Relaxed structures: NbSnTe4

In NbSnTe4, one Sn atom in 4 was replaced by In, Pt or Bi. All runs used one cell of 24 atoms, in which the atoms and the lattice relaxed.

In substituting for Sn in NbSnTe4 (P2/m), 1 in 4, relaxed in PBE+D3(BJ):
{"group": "C2/m", "cell": {"a": 12.464, "b": 14.978, "c": 9.359, "beta": 127.68}, "sites": [["In", "2d", 0, 0.5, 0.5], ["Nb", "8j", 0.2492, 0.1257, 0.9986], ["Sn", "2c", 0, 0, 0.5], ["Sn", "4h", 0, 0.2498, 0.5], ["Te", "4i", 0.0394, 0, 0.8514], ["Te", "4i", 0.0414, 0.5, 0.8551], ["Te", "8j", 0.0395, 0.2499, 0.8526], ["Te", "8j", 0.2346, 0.3763, 0.6916], ["Te", "8j", 0.2372, 0.1248, 0.6932]]}

Pt substituting for Sn in NbSnTe4 (P2/m), 1 in 4, relaxed in PBE+D3(BJ):
{"group": "C2/m", "cell": {"a": 12.307, "b": 15.079, "c": 9.287, "beta": 127.81}, "sites": [["Nb", "8j", 0.2441, 0.1278, 0.9866], ["Pt", "2d", 0, 0.5, 0.5], ["Sn", "2c", 0, 0, 0.5], ["Sn", "4h", 0, 0.2425, 0.5], ["Te", "4i", 0.036, 0, 0.8499], ["Te", "4i", 0.0415, 0.5, 0.823], ["Te", "8j", 0.0367, 0.2485, 0.854], ["Te", "8j", 0.2136, 0.3841, 0.6805], ["Te", "8j", 0.2486, 0.1219, 0.6968]]}

Bi substituting for Sn in NbSnTe4 (P2/m), 1 in 4, relaxed in PBE+D3(BJ):
{"group": "C2/m", "cell": {"a": 12.429, "b": 15.136, "c": 9.403, "beta": 127.74}, "sites": [["Bi", "2d", 0, 0.5, 0.5], ["Nb", "8j", 0.2499, 0.1255, 0.0002], ["Sn", "2c", 0, 0, 0.5], ["Sn", "4h", 0, 0.2496, 0.5], ["Te", "4i", 0.0395, 0, 0.8502], ["Te", "4i", 0.0406, 0.5, 0.8568], ["Te", "8j", 0.0394, 0.2502, 0.8497], ["Te", "8j", 0.2371, 0.1243, 0.6957], ["Te", "8j", 0.2421, 0.3722, 0.6979]]}
